Relaxed structures from a DFT study of interstitial Pd in C (Fd-3m)

They can include metastable forms and reference structures, such as a clean host or a free molecule. Learned potentials proposed many of the starting structures, and made any amorphous part.

A periodic cell (C280Pd, charge -2), relaxed in r2SCAN:
281
Lattice="0 -7.1195 10.6792 -7.1195 -10.6792 0 10.6792 0 -7.1195" pbc="T T T"
C 3.984 -10.223 -6.678
C 9.341 -1.353 -6.676
C 3.089 -9.332 -5.79
C 4.886 -7.561 -5.788
C 6.675 -5.795 -5.783
C 8.462 -4.025 -5.781
C 8.44 -0.475 -5.79
C 2.184 -10.217 -4.91
C 3.99 -8.446 -4.898
C 5.782 -6.679 -4.894
C 7.569 -4.911 -4.89
C 5.788 -3.157 -4.877
C 9.347 -3.125 -4.894
C 7.564 -1.377 -4.889
C 3.085 -11.102 -4.016
C 1.282 -9.315 -4.039
C 4.88 -9.331 -4.012
C 3.11 -7.55 -4.008
C 6.673 -7.565 -4.006
C 4.896 -5.791 -3.999
C 6.679 -4.029 -3.994
C 4.883 -2.291 -3.965
C 8.457 -2.243 -4.004
C 6.66 -0.516 -3.989
C 2.22 -12.012 -3.124
C 0.422 -10.232 -3.135
C 3.987 -10.219 -3.124
C 5.779 -8.451 -3.117
C 2.209 -8.44 -3.122
C 4.005 -6.675 -3.109
C 7.566 -6.68 -3.114
C 2.23 -4.888 -3.105
C 5.788 -4.91 -3.104
C 4.002 -3.148 -3.089
C 7.569 -3.131 -3.11
C 5.781 -1.382 -3.088
C 0.494 -6.614 -3.024
C 3.119 -12.904 -2.237
C -2.229 -11.149 -2.208
C 1.33 -11.118 -2.242
C 4.881 -11.11 -2.242
C -0.437 -9.343 -2.213
C 3.104 -9.333 -2.234
C 4.895 -7.563 -2.222
C 1.359 -7.546 -2.191
C -0.434 -5.752 -2.187
C 3.12 -5.784 -2.214
C 6.678 -5.793 -2.219
C 1.332 -3.998 -2.221
C 4.895 -4.024 -2.208
C 8.461 -4.013 -2.226
C 3.107 -2.232 -2.219
C 6.677 -2.247 -2.215
C 2.235 -13.794 -1.349
C 0.449 -12.009 -1.349
C 4.009 -12.015 -1.35
C -1.331 -10.228 -1.341
C 2.224 -10.23 -1.345
C 5.78 -10.236 -1.348
C -3.116 -8.452 -1.337
C 0.46 -8.45 -1.324
C 4.005 -8.451 -1.334
C 7.563 -8.456 -1.339
C -1.327 -6.67 -1.323
C 2.246 -6.672 -1.311
C 5.786 -6.678 -1.328
C 0.448 -4.881 -1.316
C 4.007 -4.901 -1.323
C 7.568 -4.9 -1.333
C 2.215 -3.111 -1.337
C 5.786 -3.123 -1.33
C 4 -1.332 -1.338
C 3.132 -14.689 -0.465
C 1.346 -12.9 -0.464
C 4.91 -12.914 -0.465
C -4.016 -11.109 -0.456
C -0.44 -11.101 -0.469
C 3.119 -11.126 -0.458
C 4.897 -9.352 -0.455
C -2.225 -9.332 -0.456
C 3.109 -3.993 -0.456
C 1.322 -2.216 -0.452
C 4.89 -2.197 -0.473
C 1.346 -9.336 -0.444
C -4.008 -7.565 -0.448
C -0.435 -7.561 -0.439
C 3.133 -7.558 -0.425
C 6.675 -7.57 -0.444
C -2.222 -5.79 -0.441
C 1.34 -5.776 -0.44
C 4.9 -5.787 -0.431
C 8.459 -5.788 -0.448
C -0.443 -4.004 -0.443
C 6.678 -4.008 -0.443
C 0.458 -13.779 0.418
C 4.015 -13.798 0.429
C -1.329 -11.965 0.397
C 2.232 -12.012 0.432
C 5.79 -12.027 0.429
C -3.119 -10.208 0.423
C 0.455 -10.221 0.434
C 4.009 -10.243 0.435
C 5.788 -8.476 0.437
C -4.904 -8.448 0.441
C -1.33 -8.448 0.442
C -3.114 -6.679 0.445
C 7.561 -6.677 0.45
C -1.328 -4.904 0.449
C 2.218 -4.888 0.437
C 9.364 -4.891 0.419
C 0.428 -3.11 0.434
C 3.999 -3.062 0.39
C 2.207 -1.309 0.427
C 2.24 -8.453 0.451
C 0.458 -6.673 0.452
C 4.025 -6.671 0.471
C 5.775 -4.888 0.452
C 1.364 -14.686 1.298
C -4.026 -12.86 1.298
C 3.124 -12.906 1.32
C -0.432 -12.83 1.262
C -5.804 -11.104 1.326
C -2.229 -11.079 1.293
C 1.346 -11.108 1.321
C 4.9 -11.143 1.32
C 3.125 -9.353 1.333
C 6.684 -9.389 1.309
C -4.013 -9.33 1.325
C -0.438 -9.334 1.328
C -2.223 -7.564 1.333
C 1.354 -7.559 1.343
C 4.91 -7.596 1.347
C 8.457 -7.582 1.327
C -0.437 -5.788 1.338
C 3.13 -5.758 1.343
C 10.227 -5.785 1.331
C 1.309 -3.986 1.311
C 4.873 -3.923 1.254
C -0.453 -2.224 1.331
C 6.666 -5.791 1.358
C -1.295 -13.681 2.121
C 3.895 -4.711 2.095
C 3.994 -15.572 2.223
C 2.234 -13.785 2.209
C -6.705 -11.987 2.218
C 0.458 -11.98 2.198
C 4.009 -12.022 2.214
C -3.122 -11.943 2.167
C 5.789 -10.27 2.211
C -4.91 -10.214 2.215
C -1.334 -10.218 2.209
C 2.234 -10.233 2.218
C 7.609 -8.552 2.187
C 0.455 -8.451 2.223
C 4.014 -8.485 2.229
C -3.117 -8.449 2.22
C 5.857 -6.823 2.246
C -1.329 -6.678 2.225
C 2.253 -6.67 2.238
C 9.325 -6.673 2.228
C 0.451 -4.893 2.221
C 7.578 -4.854 2.197
C 2.14 -3.051 2.173
C -0.265 -14.474 2.914
C -2.248 -12.812 3.035
C 6.755 -7.742 3.048
C 3.016 -3.892 3.018
C 1.292 -16.462 3.124
C 3.103 -14.681 3.109
C -5.82 -12.866 3.094
C 1.365 -12.854 3.102
C 4.893 -12.912 3.11
C -4.017 -11.095 3.093
C -0.447 -11.111 3.1
C 3.125 -11.126 3.109
C 6.679 -11.149 3.112
C 1.333 -9.353 3.113
C 4.897 -9.399 3.111
C 8.477 -9.389 3.108
C -2.226 -9.337 3.106
C -0.437 -7.565 3.113
C 3.121 -7.607 3.129
C -2.219 -5.793 3.116
C 1.354 -5.783 3.116
C -0.439 -4.01 3.112
C 5.25 -6.347 3.487
Pd -2.019 -15.213 3.603
C -3.219 -13.634 3.836
C 2.196 -15.562 4.013
C 3.999 -13.792 4.002
C 0.477 -13.727 3.952
C -4.916 -11.984 3.991
C -1.349 -11.998 3.984
C 2.243 -11.992 3.995
C 5.786 -12.031 4.004
C 4.003 -10.264 4.005
C 7.576 -10.273 4.006
C -3.12 -10.223 3.994
C 0.44 -10.236 3.997
C 5.788 -8.578 4.011
C -1.333 -8.454 3.999
C 2.216 -8.483 4.008
C 7.542 -6.81 3.954
C 0.456 -6.677 4.002
C -1.328 -4.901 4.003
C 2.249 -4.879 3.979
C 0.448 -3.109 3.993
C 4.013 -6.852 4.086
C 6.296 -6.289 4.602
C 1.362 -14.599 4.891
C -3.999 -12.888 4.856
C -0.459 -12.892 4.891
C 3.128 -12.884 4.894
C -2.229 -11.117 4.882
C 1.326 -11.13 4.893
C 4.899 -11.145 4.901
C 3.084 -9.403 4.909
C 6.682 -9.407 4.905
C -4.008 -9.341 4.887
C -0.448 -9.346 4.889
C -2.223 -7.568 4.891
C 1.336 -7.576 4.896
C -0.435 -5.789 4.89
C 3.156 -5.811 4.901
C 1.355 -4.009 4.879
C -0.734 -15.654 5.048
C 4.802 -7.788 4.992
C -1.899 -14.943 5.426
C 0.45 -15.355 5.827
C -4.868 -13.805 5.761
C 2.246 -13.752 5.782
C -3.114 -12.014 5.768
C 0.437 -12.009 5.781
C 4.012 -12.018 5.79
C 2.204 -10.263 5.789
C -1.339 -10.234 5.776
C 3.95 -8.583 5.845
C 0.442 -8.461 5.781
C 5.687 -6.911 5.822
C -1.332 -6.678 5.78
C 2.224 -6.695 5.792
C 0.462 -4.896 5.771
C -3.09 -15.654 5.902
C -1.286 -13.73 5.93
C -2.238 -16.575 6.747
C -3.994 -14.703 6.69
C -2.227 -12.874 6.704
C 1.348 -12.877 6.691
C -4.004 -11.135 6.654
C -0.451 -11.119 6.675
C 3.114 -11.136 6.686
C 1.324 -9.355 6.676
C -2.227 -9.35 6.666
C -0.445 -7.569 6.669
C 3.096 -7.606 6.696
C 1.337 -5.794 6.673
C -0.362 -14.562 6.826
C -3.115 -10.256 7.545
C -3.124 -17.41 7.608
C -4.897 -15.58 7.569
C -1.304 -15.581 7.607
C -3.111 -13.796 7.573
C -1.337 -11.996 7.584
C 0.438 -10.235 7.564
C -1.334 -8.459 7.556
C 2.207 -8.469 7.574
C 0.44 -6.678 7.563
C -4.012 -16.475 8.463
C -5.788 -14.689 8.452
C -2.219 -14.687 8.463
C -4.003 -12.913 8.452
C -2.223 -11.126 8.457
C -0.449 -9.348 8.452
C 1.322 -7.567 8.456
C -4.908 -17.349 9.344
C -4.897 -13.799 9.341
C -3.112 -12.026 9.343
C -1.326 -10.253 9.345
C 0.432 -8.451 9.342
C -5.799 -16.459 10.232
C -0.46 -7.563 10.234

A periodic cell (C280Pd, charge -1, net moment 1 μB), relaxed in r2SCAN:
281
Lattice="0 -7.1195 10.6792 -7.1195 -10.6792 0 10.6792 0 -7.1195" pbc="T T T"
C 3.985 -10.222 -6.678
C 9.342 -1.352 -6.677
C 3.091 -9.332 -5.788
C 4.886 -7.561 -5.787
C 6.675 -5.794 -5.783
C 8.461 -4.024 -5.781
C 8.443 -0.476 -5.789
C 2.186 -10.217 -4.909
C 3.991 -8.445 -4.897
C 5.782 -6.678 -4.893
C 7.569 -4.909 -4.89
C 5.788 -3.154 -4.879
C 9.346 -3.124 -4.895
C 7.565 -1.376 -4.889
C 3.086 -11.101 -4.015
C 1.287 -9.315 -4.034
C 4.881 -9.331 -4.01
C 3.112 -7.55 -4.005
C 6.672 -7.564 -4.005
C 4.896 -5.79 -3.999
C 6.679 -4.028 -3.995
C 4.885 -2.285 -3.969
C 8.457 -2.242 -4.004
C 6.662 -0.513 -3.99
C 2.219 -12.011 -3.123
C 0.424 -10.231 -3.133
C 3.986 -10.218 -3.122
C 2.211 -8.439 -3.119
C 5.779 -8.45 -3.117
C 4.006 -6.674 -3.108
C 7.566 -6.678 -3.113
C 2.233 -4.885 -3.103
C 5.787 -4.908 -3.104
C 4.003 -3.144 -3.091
C 7.569 -3.13 -3.11
C 5.782 -1.379 -3.09
C 0.496 -6.611 -3.02
C 3.116 -12.902 -2.236
C -2.227 -11.145 -2.209
C 1.33 -11.117 -2.241
C 4.879 -11.108 -2.24
C -0.436 -9.343 -2.212
C 3.105 -9.332 -2.232
C 4.895 -7.563 -2.221
C 1.361 -7.545 -2.188
C 3.121 -5.783 -2.213
C 6.677 -5.792 -2.219
C -0.434 -5.75 -2.185
C 1.333 -3.995 -2.221
C 4.895 -4.021 -2.209
C 8.46 -4.012 -2.225
C 3.109 -2.229 -2.221
C 6.677 -2.245 -2.215
C 2.233 -13.793 -1.347
C 0.448 -12.009 -1.347
C 4.007 -12.014 -1.348
C -1.331 -10.228 -1.339
C 2.224 -10.229 -1.344
C 5.78 -10.235 -1.347
C -3.115 -8.451 -1.335
C 4.005 -8.451 -1.333
C 7.564 -8.455 -1.339
C 0.46 -8.449 -1.322
C -1.326 -6.669 -1.322
C 2.246 -6.67 -1.31
C 5.786 -6.678 -1.328
C 0.448 -4.878 -1.315
C 4.007 -4.899 -1.324
C 7.568 -4.899 -1.333
C 2.216 -3.108 -1.337
C 5.786 -3.121 -1.33
C 4 -1.329 -1.339
C 3.128 -14.686 -0.462
C 1.345 -12.899 -0.463
C 4.906 -12.912 -0.462
C -4.015 -11.108 -0.456
C -0.44 -11.102 -0.465
C 3.118 -11.125 -0.457
C 4.896 -9.352 -0.454
C -2.225 -9.331 -0.453
C 3.108 -3.992 -0.457
C 1.322 -2.214 -0.452
C 4.89 -2.197 -0.471
C 1.346 -9.336 -0.443
C -4.008 -7.564 -0.447
C -0.436 -7.56 -0.437
C 3.132 -7.558 -0.426
C 6.675 -7.57 -0.445
C -2.222 -5.789 -0.44
C 1.339 -5.776 -0.44
C 4.899 -5.787 -0.433
C 8.459 -5.788 -0.448
C -0.443 -4.003 -0.443
C 6.678 -4.008 -0.442
C 0.457 -13.779 0.42
C 4.013 -13.797 0.431
C -1.331 -11.969 0.403
C 2.231 -12.011 0.433
C 5.789 -12.026 0.43
C -3.12 -10.208 0.426
C 0.454 -10.221 0.436
C 4.008 -10.243 0.436
C 5.788 -8.477 0.436
C -4.903 -8.447 0.441
C -1.331 -8.448 0.443
C -3.114 -6.678 0.446
C 7.564 -6.679 0.447
C -1.329 -4.902 0.449
C 2.215 -4.886 0.436
C 9.359 -4.892 0.425
C 0.427 -3.108 0.433
C 3.996 -3.062 0.392
C 2.207 -1.308 0.427
C 2.239 -8.452 0.451
C 0.456 -6.672 0.452
C 4.024 -6.671 0.469
C 5.774 -4.891 0.451
C 1.36 -14.682 1.302
C -4.029 -12.859 1.3
C 3.122 -12.905 1.321
C -0.431 -12.833 1.267
C -5.804 -11.103 1.327
C -2.23 -11.081 1.298
C 1.345 -11.108 1.322
C 4.899 -11.142 1.321
C 3.124 -9.353 1.333
C 6.685 -9.389 1.308
C -4.013 -9.33 1.326
C -0.438 -9.334 1.33
C -2.223 -7.563 1.334
C 1.352 -7.559 1.342
C 4.91 -7.598 1.343
C 8.46 -7.583 1.326
C -0.439 -5.787 1.338
C 3.125 -5.761 1.34
C 10.229 -5.784 1.331
C 1.305 -3.985 1.31
C 4.869 -3.929 1.255
C -0.453 -2.223 1.331
C 6.669 -5.796 1.354
C -1.3 -13.681 2.122
C 3.882 -4.711 2.092
C 3.996 -15.572 2.222
C 2.232 -13.785 2.211
C -6.706 -11.985 2.218
C 0.457 -11.98 2.201
C 4.008 -12.022 2.215
C -3.125 -11.946 2.171
C 5.789 -10.27 2.21
C -4.91 -10.213 2.216
C -1.335 -10.217 2.212
C 2.233 -10.233 2.218
C 7.61 -8.553 2.186
C 0.454 -8.451 2.224
C 4.014 -8.485 2.226
C -3.117 -8.448 2.221
C 5.864 -6.827 2.237
C -1.33 -6.677 2.225
C 2.249 -6.669 2.236
C 9.33 -6.675 2.227
C 0.448 -4.892 2.22
C 7.578 -4.872 2.2
C 2.134 -3.048 2.172
C -0.283 -14.495 2.934
C -2.251 -12.813 3.044
C 6.759 -7.744 3.046
C 3.001 -3.887 3.016
C 1.298 -16.465 3.125
C 3.104 -14.681 3.11
C -5.824 -12.863 3.095
C 1.36 -12.858 3.1
C 4.893 -12.912 3.11
C -4.018 -11.094 3.096
C -0.446 -11.111 3.103
C 3.122 -11.128 3.109
C 6.679 -11.148 3.112
C 1.334 -9.351 3.113
C 4.897 -9.399 3.109
C 8.478 -9.389 3.108
C -2.226 -9.336 3.108
C -0.438 -7.564 3.113
C 3.123 -7.603 3.123
C -2.22 -5.792 3.117
C 1.35 -5.781 3.114
C -0.441 -4.008 3.113
C 5.264 -6.332 3.471
Pd -2.025 -15.206 3.594
C -3.232 -13.634 3.844
C 2.2 -15.563 4.014
C 4 -13.792 4.003
C 0.476 -13.731 3.971
C -4.919 -11.981 3.993
C -1.349 -11.996 3.99
C 2.238 -11.996 3.997
C 5.786 -12.03 4.004
C 4.002 -10.265 4.005
C 7.576 -10.271 4.005
C -3.12 -10.222 3.996
C 0.442 -10.234 3.999
C 5.789 -8.577 4.009
C -1.333 -8.452 4
C 2.218 -8.48 4.006
C 7.547 -6.813 3.954
C 0.455 -6.675 4.001
C -1.329 -4.9 4.003
C 2.24 -4.875 3.978
C 0.444 -3.107 3.994
C 4.019 -6.843 4.074
C 6.307 -6.285 4.601
C 1.367 -14.601 4.895
C -4.007 -12.883 4.863
C -0.454 -12.888 4.898
C 3.128 -12.884 4.895
C -2.229 -11.115 4.885
C 1.328 -11.128 4.895
C 4.899 -11.144 4.9
C 3.086 -9.399 4.906
C 6.682 -9.405 4.904
C -4.008 -9.34 4.888
C -0.446 -9.343 4.889
C -2.223 -7.566 4.892
C 1.34 -7.571 4.892
C -0.436 -5.787 4.89
C 3.159 -5.801 4.894
C 1.35 -4.005 4.882
C 4.807 -7.779 4.982
C -0.723 -15.655 5.057
C -1.883 -14.925 5.408
C 0.456 -15.358 5.836
C -4.872 -13.801 5.764
C 2.249 -13.752 5.786
C -3.114 -12.012 5.771
C 0.441 -12.005 5.785
C 4.012 -12.016 5.79
C 2.207 -10.259 5.788
C -1.337 -10.231 5.778
C 3.953 -8.575 5.837
C 0.445 -8.457 5.78
C 5.693 -6.905 5.818
C -1.331 -6.677 5.78
C 2.233 -6.686 5.785
C 0.458 -4.895 5.773
C -3.084 -15.641 5.894
C -1.278 -13.721 5.937
C -2.232 -16.565 6.74
C -3.992 -14.696 6.688
C -2.227 -12.871 6.707
C 1.351 -12.876 6.694
C -4.004 -11.133 6.656
C -0.449 -11.116 6.677
C 3.115 -11.133 6.685
C 1.326 -9.351 6.675
C -2.226 -9.348 6.666
C -0.443 -7.567 6.668
C 3.101 -7.6 6.691
C 1.34 -5.788 6.67
C -0.357 -14.559 6.831
C -3.115 -10.255 7.545
C -3.121 -17.402 7.604
C -4.895 -15.577 7.568
C -1.302 -15.578 7.609
C -3.11 -13.793 7.575
C -1.335 -11.993 7.586
C 0.441 -10.232 7.564
C -1.331 -8.458 7.555
C 2.21 -8.465 7.571
C 0.443 -6.676 7.561
C -4.01 -16.472 8.462
C -5.787 -14.687 8.452
C -2.218 -14.684 8.466
C -4.004 -12.911 8.453
C -2.223 -11.125 8.458
C -0.448 -9.346 8.452
C 1.325 -7.565 8.454
C -4.907 -17.347 9.343
C -4.896 -13.798 9.341
C -3.112 -12.025 9.344
C -1.325 -10.251 9.345
C 0.434 -8.45 9.341
C -5.798 -16.458 10.232
C -0.458 -7.563 10.234

A periodic cell (C280Pd, charge +1, net moment 1 μB), relaxed in r2SCAN:
281
Lattice="0 -7.1195 10.6792 -7.1195 -10.6792 0 10.6792 0 -7.1195" pbc="T T T"
C 4.013 -10.238 -6.674
C 9.347 -1.334 -6.676
C 3.12 -9.351 -5.783
C 4.886 -7.555 -5.782
C 6.632 -5.736 -5.787
C 8.447 -3.99 -5.789
C 8.457 -0.448 -5.785
C 2.23 -10.24 -4.896
C 4.002 -8.454 -4.894
C 5.736 -6.628 -4.891
C 7.548 -4.873 -4.899
C 5.777 -3.108 -4.899
C 9.346 -3.109 -4.901
C 7.566 -1.337 -4.898
C 3.124 -11.129 -4.013
C 1.338 -9.353 -4.003
C 4.895 -9.339 -4.006
C 3.109 -7.565 -4.002
C 6.596 -7.482 -3.99
C 4.863 -5.763 -4.006
C 6.664 -4.002 -4.014
C 4.89 -2.225 -4.007
C 8.457 -2.23 -4.015
C 6.676 -0.452 -4.006
C 2.238 -12.025 -3.131
C 0.451 -10.246 -3.118
C 4.016 -10.236 -3.126
C 2.223 -8.46 -3.114
C 5.757 -8.431 -3.105
C 0.44 -6.675 -3.115
C 3.987 -6.669 -3.111
C 7.539 -6.629 -3.096
C 2.215 -4.894 -3.114
C 5.768 -4.891 -3.121
C 3.997 -3.116 -3.119
C 7.565 -3.13 -3.135
C 5.787 -1.345 -3.12
C 1.349 -11.15 -2.25
C 6.678 -2.267 -2.261
C 3.127 -12.91 -2.232
C -2.221 -11.132 -2.223
C 4.908 -11.123 -2.234
C -0.445 -9.355 -2.224
C 3.13 -9.352 -2.239
C 1.327 -7.568 -2.218
C 4.876 -7.556 -2.215
C -0.451 -5.76 -2.244
C 3.1 -5.787 -2.223
C 6.658 -5.767 -2.218
C 1.329 -3.999 -2.229
C 4.884 -4.02 -2.24
C 8.456 -4.007 -2.229
C 3.111 -2.227 -2.229
C 0.462 -12.091 -1.398
C 2.264 -10.261 -1.372
C -3.141 -8.444 -1.357
C -1.352 -6.623 -1.372
C 5.783 -3.156 -1.366
C 2.242 -13.812 -1.344
C 4.027 -12.023 -1.347
C -1.317 -10.246 -1.334
C 5.778 -10.226 -1.329
C 0.428 -8.465 -1.335
C 3.996 -8.455 -1.33
C 7.552 -8.43 -1.312
C 2.212 -6.677 -1.328
C 5.774 -6.67 -1.33
C 0.439 -4.883 -1.34
C 3.995 -4.904 -1.339
C 7.564 -4.896 -1.333
C 2.222 -3.116 -1.338
C 4.011 -1.349 -1.34
C 1.361 -12.952 -0.461
C 4.912 -12.91 -0.451
C -0.412 -11.242 -0.514
C 3.147 -11.15 -0.456
C 1.378 -9.388 -0.476
C -2.256 -9.322 -0.451
C -0.486 -7.489 -0.471
C -2.246 -5.744 -0.457
C 3.108 -4.015 -0.451
C 6.678 -4.028 -0.455
C 4.898 -2.291 -0.49
C 3.13 -14.689 -0.44
C -3.994 -11.13 -0.441
C 4.889 -9.343 -0.44
C 3.104 -7.567 -0.438
C 6.663 -7.555 -0.432
C -4.022 -7.545 -0.449
C 1.326 -5.775 -0.445
C 4.886 -5.789 -0.444
C 8.456 -5.769 -0.424
C -0.449 -3.993 -0.45
C 1.336 -2.225 -0.448
C 0.688 -10.573 0.249
C -1.561 -8.201 0.333
C 0.466 -13.842 0.432
C 4.034 -13.815 0.443
C -1.321 -12.141 0.365
C 2.304 -12.098 0.436
C 5.791 -12.012 0.439
C 4.009 -10.24 0.444
C -4.895 -8.45 0.447
C 3.999 -6.676 0.45
C -3.178 -6.594 0.438
C -1.345 -4.872 0.439
C 2.221 -4.893 0.444
C 5.785 -4.909 0.443
C 0.445 -3.11 0.442
C 4.002 -3.144 0.433
C 2.229 -1.342 0.444
C -3.092 -10.244 0.462
C 2.226 -8.466 0.458
C 5.777 -8.45 0.451
C 7.563 -6.671 0.454
C 0.429 -6.638 0.45
C 9.357 -4.9 0.455
Pd -0.308 -9.316 1.096
C 1.354 -14.71 1.339
C -0.413 -12.981 1.313
C 3.163 -12.951 1.333
C -4.017 -12.936 1.329
C -2.219 -11.316 1.252
C 1.431 -11.25 1.314
C -5.776 -11.125 1.332
C 4.898 -11.125 1.333
C 3.115 -9.353 1.338
C 6.67 -9.338 1.335
C 4.888 -7.565 1.339
C 8.455 -7.563 1.338
C -2.321 -7.443 1.336
C -0.458 -5.754 1.34
C 3.121 -5.774 1.337
C 6.675 -5.792 1.34
C 10.244 -5.793 1.339
C 1.33 -4.004 1.333
C 4.898 -4.023 1.331
C -0.442 -2.222 1.33
C -4.004 -9.327 1.357
C 1.346 -7.515 1.359
C -1.205 -10.777 2.117
C 4.021 -15.588 2.227
C -1.323 -13.831 2.22
C 2.263 -13.839 2.227
C -3.123 -12.077 2.21
C 0.536 -12.145 2.219
C -6.666 -12.014 2.219
C 4.013 -12.022 2.222
C 2.231 -10.251 2.214
C -4.888 -10.228 2.223
C 5.78 -10.226 2.222
C 4.001 -8.454 2.229
C 7.563 -8.451 2.225
C 5.783 -6.678 2.228
C 9.35 -6.68 2.228
C -1.356 -6.619 2.236
C 2.245 -6.639 2.239
C 0.442 -4.879 2.228
C 4.011 -4.897 2.227
C 7.573 -4.911 2.229
C 2.221 -3.127 2.221
C -3.23 -8.316 2.252
C -1.523 -9.557 2.411
C 0.54 -8.268 2.407
C 1.341 -16.475 3.118
C -0.435 -14.707 3.119
C 3.134 -14.708 3.117
C 1.386 -12.975 3.117
C -5.775 -12.901 3.108
C -2.218 -12.944 3.115
C 4.892 -12.899 3.115
C -0.348 -11.318 3.117
C -3.983 -11.11 3.097
C 3.116 -11.129 3.115
C 6.664 -11.107 3.11
C 1.336 -9.337 3.133
C 4.889 -9.34 3.115
C 8.452 -9.338 3.112
C 3.117 -7.559 3.122
C 6.673 -7.566 3.116
C 1.339 -5.757 3.128
C 4.897 -5.79 3.118
C -2.241 -5.75 3.124
C -0.443 -3.993 3.115
C 3.119 -4.008 3.116
C -0.454 -7.471 3.183
C -2.395 -9.063 3.272
C -1.33 -15.587 4.009
C 2.234 -15.589 4.008
C -3.108 -13.809 4.006
C 0.46 -13.828 4.012
C 4.004 -13.796 4.004
C -1.316 -12.078 4.019
C -4.876 -12.008 3.994
C 2.229 -12.028 4.001
C 5.763 -11.987 4.002
C -3.136 -10.187 4.022
C 0.43 -10.249 3.984
C 3.998 -10.229 4.005
C 7.559 -10.224 4.001
C 5.782 -8.453 4.005
C 2.237 -8.447 4.028
C 4.008 -6.674 4.01
C 7.567 -6.681 4.007
C 0.448 -6.613 4.049
C -1.336 -4.877 4.011
C 2.233 -4.885 4.011
C 0.455 -3.11 4.001
C -1.368 -8.321 4.109
C -0.442 -16.473 4.899
C -2.22 -14.697 4.898
C 1.342 -14.702 4.902
C -3.992 -12.901 4.885
C -0.438 -12.939 4.912
C 3.112 -12.905 4.896
C -2.208 -11.107 4.873
C 1.329 -11.128 4.89
C 4.878 -11.11 4.893
C -4.03 -9.325 4.917
C -0.471 -9.327 4.891
C 3.115 -9.341 4.902
C 6.671 -9.34 4.892
C 1.334 -7.551 4.908
C 4.895 -7.565 4.898
C 3.118 -5.784 4.898
C -0.444 -5.747 4.922
C 1.344 -3.996 4.896
C -2.243 -7.484 4.964
C -3.109 -15.579 5.788
C 0.449 -15.586 5.79
C -4.881 -13.791 5.779
C -1.331 -13.812 5.793
C 2.223 -13.798 5.786
C -3.107 -12.005 5.769
C 0.442 -12.019 5.784
C 3.986 -12.002 5.785
C -1.338 -10.222 5.777
C 2.216 -10.232 5.783
C 4.005 -8.454 5.789
C 0.44 -8.448 5.785
C 2.23 -6.671 5.792
C 5.787 -6.68 5.788
C -1.338 -6.632 5.824
C 0.456 -4.881 5.796
C -2.222 -16.47 6.678
C -3.998 -14.684 6.669
C -0.444 -14.695 6.682
C -2.221 -12.898 6.665
C 1.332 -12.906 6.675
C -4.001 -11.117 6.668
C -0.448 -11.115 6.664
C 3.101 -11.12 6.673
C -2.23 -9.332 6.675
C 1.329 -9.34 6.671
C -0.446 -7.555 6.682
C 3.117 -7.565 6.678
C 1.34 -5.783 6.677
C -1.338 -11.998 7.55
C -3.111 -17.358 7.567
C -4.889 -15.578 7.56
C -1.335 -15.579 7.568
C -3.116 -13.787 7.554
C -3.117 -10.224 7.559
C 0.441 -10.229 7.559
C 2.224 -8.455 7.564
C -1.335 -8.449 7.566
C 0.452 -6.676 7.569
C -4.009 -16.466 8.446
C -2.231 -14.674 8.442
C -4.005 -12.897 8.448
C -2.229 -11.109 8.445
C -5.771 -14.695 8.451
C -0.446 -9.339 8.452
C 1.34 -7.567 8.457
C -4.886 -17.359 9.347
C -4.899 -13.788 9.338
C -3.124 -11.991 9.333
C -1.338 -10.225 9.34
C 0.447 -8.455 9.343
C -5.774 -16.47 10.236
C -0.44 -7.567 10.235
